Ca4AlCo3O10 (Cm)

Ca4AlCo3O10 was derived from Ca2Al2O5 (Ima2) by replacing 75% of the Al by Co in an ordered pattern.

Structure relaxed by r2SCAN in our DFT code. Also run on that structure: the hybrid HSE06 (our DFT code).

Computing times, on virtual CPUs of a shared AMD EPYC server
Method | k-points | One run
r2SCAN (our DFT code) | 6×6×6 | 4.7 min on 2 CPUs
r2SCAN (VASP) | 6×6×6 | not given
r2SCAN (our DFT code, second run) | 6×6×6 | 4 min on 2 CPUs
HSEsol (our DFT code) | 4×4×4 | 3 min on 6 CPUs
HSE06 (our DFT code) | 6×6×6 | 5.6 min on 16 CPUs
One run is the wall time to compute the 18-atom cell from scratch, at fixed geometry with those k-points, plus any analysis of its bands, orbitals and charges, which differs between methods.

r2SCAN tends to overstate a metal's moments. HSE06 tends to make a metal's bands too wide and its moments too large, so a GGA is often nearer to measurement. The density of states is a broadened average over interpolated bands, and can be 20% or more from the value at the Fermi level itself. Bulk Ca4AlCo3O10 was computed with parallel spins. At its relaxed geometry under PBEsol, the lower of two antiparallel starts ends within 15 meV per magnetic atom, so the true order is left open. That test may not hold for r2SCAN, which finds much larger moments.

data_Ca4AlCo3O10
_symmetry_space_group_name_H-M 'Cm'
_symmetry_Int_Tables_number 8
_cell_length_a 7.522
_cell_length_b 14.921
_cell_length_c 5.196
_cell_angle_alpha 90
_cell_angle_beta 133.6
_cell_angle_gamma 90
loop_
_atom_site_label
_atom_site_fract_x
_atom_site_fract_y
_atom_site_fract_z
O1 0.3793 0 0.0323
O2 0.6366 0 0.7686
O3 0.497 0.2395 0.9886
O4 0.0019 0.2626 0.4934
O5 0.3148 0.3967 0.5275
O6 0.1898 0.1094 0.414
Co1 0.2498 0.2519 0.4896
Co2 0.3099 0 0.5932
Al1 0.6789 0 0.4683
Ca1 0.2717 0.36 0.0238
Ca2 0.2226 0.1405 0.9666

Property | r2SCAN | HSE06
Formation energy (eV/atom) | −2.420 | n/a
Spin moment per atom (μB) | 0.51 | 0.44
Volume per atom (Å³) | 11.73 | n/a
Density of states within 0.4 eV of E_F (states/eV per atom) | 0.22 | 0.06

It has no band gap in r2SCAN, and the states at the Fermi level are mainly Co d and O p. It has none in HSE06 either. Local-orbital PBEsol in the program SIESTA disagrees on the density of states within 0.4 eV of E_F, giving 0.49 states/eV per atom. PBEsol in our DFT code disagrees on the density of states within 0.4 eV of E_F, giving 0.47 states/eV per atom. PBEsol+DMFT in the program w2dynamics has no result, as it moved more charge than its fixed density allows.

Its r2SCAN energy of mixing from Ca2Al2O5 and Ca2Co2O5 in the Ima2 structure is +3 meV/atom.